Crystal record: Ta12FeOsRu2 (Cm)

Ta12FeOsRu2 was derived from Ta3Ru (Cmcm) by making a 2 + 2 superlattice of Ru and Fe (001) planes ({110} on the underlying cubic axes), then replacing 50% of the Fe by Os in an ordered pattern.

Method
r2SCAN: meta-GGA DFT (our DFT code), gave the structure
HSE06: hybrid DFT (our DFT code), relaxed for itself
MACE-MPA-0: machine-learned potential, relaxed for itself
optPBE-vdW: plane-wave DFT (VASP), relaxed for itself

Computing times, on virtual CPUs of a shared Intel Xeon server
Method | k-points | One run
r2SCAN (our DFT code) | 7×7×4 | 2.3 min on 4 CPUs
r2SCAN (VASP) | 7×7×4 | not given
optPBE-vdW (VASP) | 7×7×4 | not given
r2SCAN+rVV10 (our DFT code) | 7×7×4 | 4.1 min on 2 CPUs
HSE06 (our DFT code) | 7×7×4 | 3.2 min on 16 CPUs
MACE-MPA-0 | n/a | under 1 s on 1 CPU
One run is the wall time to compute the 16-atom cell from scratch, at fixed geometry with those k-points, plus any analysis of its bands, orbitals and charges, which differs between methods.

The properties listed below are for a state with no moment on Fe. HSE06 tends to make a metal's bands too wide and its moments too large, so a GGA is often nearer to measurement. optPBE-vdW is a nonlocal van der Waals functional whose exchange was fitted to molecular dimers. The density of states is a broadened average over interpolated bands, and can be 20% or more from the value at the Fermi level itself.

Properties
Method | Formation energy (eV/atom) | Volume per atom (Å³) | Bulk modulus (GPa) | Density of states within 0.4 eV of E_F (states/eV per atom)
r2SCAN | −0.181 | 16.56 | n/a | 0.59
HSE06 | −0.191 | 16.55 | n/a | 0.47
MACE-MPA-0 | −0.179 | 16.85 | 252 | n/a
optPBE-vdW | −0.189 | 16.93 | n/a | 0.68

It has no band gap in r2SCAN, and the states at the Fermi level are mainly Ta d. It has none in HSE06 either.

Stability
At 0 K, MACE-MPA-0 finds no imaginary vibration in a supercell of 64 atoms.

Structure
The crystal is monoclinic, Cm (No. 8), with a = 9.043 Å, b = 6.459 Å, c = 9.074 Å, β = 90.0°. Its sites are Os 2a (0.626, 0, 0.624); Ru 2a (0.625, 0, 0.126), 2a (0.374, 0, 0.875); Fe 2a (0.374, 0, 0.375); Ta 2a (0.122, 0, 0.624), 2a (0.122, 0, 0.126), 2a (0.877, 0, 0.875), 2a (0.878, 0, 0.375), 4b (0.375, 0.245, 0.622), 4b (0.376, 0.244, 0.128), 4b (0.125, 0.254, 0.875), 4b (0.125, 0.254, 0.375).